Relaxed structures: ScPd6Bi

In ScPd6Bi, every Pd atom was replaced by Ni, Pt or Au. Each began in the structure of ScPd6Bi, and the atoms and the lattice relaxed within its symmetry.

ScPd6Bi (P4/mmm), relaxed in BEEF-vdW (VASP):
{"group": "P4/mmm", "cell": {"a": 5.811, "c": 4.092}, "sites": [["Bi", "1c", 0.5, 0.5, 0], ["Pd", "2f", 0, 0.5, 0], ["Pd", "4k", 0.2406, 0.2406, 0.5], ["Sc", "1a", 0, 0, 0]]}

ScNi6Bi (P4/mmm), relaxed in PBEsol (VASP):
{"group": "P4/mmm", "cell": {"a": 5.233, "c": 3.732}, "sites": [["Bi", "1c", 0.5, 0.5, 0], ["Ni", "2f", 0, 0.5, 0], ["Ni", "4k", 0.2422, 0.2422, 0.5], ["Sc", "1a", 0, 0, 0]]}

ScNi6Bi (P4/mmm), relaxed in BEEF-vdW (VASP):
{"group": "P4/mmm", "cell": {"a": 5.349, "c": 3.806}, "sites": [["Bi", "1c", 0.5, 0.5, 0], ["Ni", "2f", 0, 0.5, 0], ["Ni", "4k", 0.2413, 0.2413, 0.5], ["Sc", "1a", 0, 0, 0]]}

ScPt6Bi (P4/mmm), relaxed in PBEsol (VASP):
{"group": "P4/mmm", "cell": {"a": 5.711, "c": 4.019}, "sites": [["Bi", "1c", 0.5, 0.5, 0], ["Pt", "2f", 0, 0.5, 0], ["Pt", "4k", 0.2395, 0.2395, 0.5], ["Sc", "1a", 0, 0, 0]]}

ScPt6Bi (P4/mmm), relaxed in BEEF-vdW (VASP):
{"group": "P4/mmm", "cell": {"a": 5.834, "c": 4.094}, "sites": [["Bi", "1c", 0.5, 0.5, 0], ["Pt", "2f", 0, 0.5, 0], ["Pt", "4k", 0.238, 0.238, 0.5], ["Sc", "1a", 0, 0, 0]]}

ScAu6Bi (P4/mmm), relaxed in PBEsol (VASP):
{"group": "P4/mmm", "cell": {"a": 6.223, "c": 3.893}, "sites": [["Au", "2f", 0, 0.5, 0], ["Au", "4k", 0.233, 0.233, 0.5], ["Bi", "1c", 0.5, 0.5, 0], ["Sc", "1a", 0, 0, 0]]}

ScAu6Bi (P4/mmm), relaxed in BEEF-vdW (VASP):
{"group": "P4/mmm", "cell": {"a": 6.49, "c": 3.923}, "sites": [["Au", "2f", 0, 0.5, 0], ["Au", "4k", 0.2302, 0.2302, 0.5], ["Bi", "1c", 0.5, 0.5, 0], ["Sc", "1a", 0, 0, 0]]}

ScAu6Bi (P4/mmm), held on the lattice of ScPd6Bi, relaxed in r2SCAN (VASP):
{"group": "P4/mmm", "cell": {"a": 5.712, "c": 4.043}, "sites": [["Au", "2f", 0, 0.5, 0], ["Au", "4k", 0.2404, 0.2404, 0.5], ["Bi", "1c", 0.5, 0.5, 0], ["Sc", "1a", 0, 0, 0]]}

ScAu6Bi (P4/mmm), held on the lattice of ScPd6Bi, relaxed in PBEsol (VASP):
{"group": "P4/mmm", "cell": {"a": 5.658, "c": 4.005}, "sites": [["Au", "2f", 0, 0.5, 0], ["Au", "4k", 0.2406, 0.2406, 0.5], ["Bi", "1c", 0.5, 0.5, 0], ["Sc", "1a", 0, 0, 0]]}

ScAu6Bi (P4/mmm), held on the lattice of ScPd6Bi, relaxed in BEEF-vdW (VASP):
{"group": "P4/mmm", "cell": {"a": 5.81, "c": 4.093}, "sites": [["Au", "2f", 0, 0.5, 0], ["Au", "4k", 0.2398, 0.2398, 0.5], ["Bi", "1c", 0.5, 0.5, 0], ["Sc", "1a", 0, 0, 0]]}
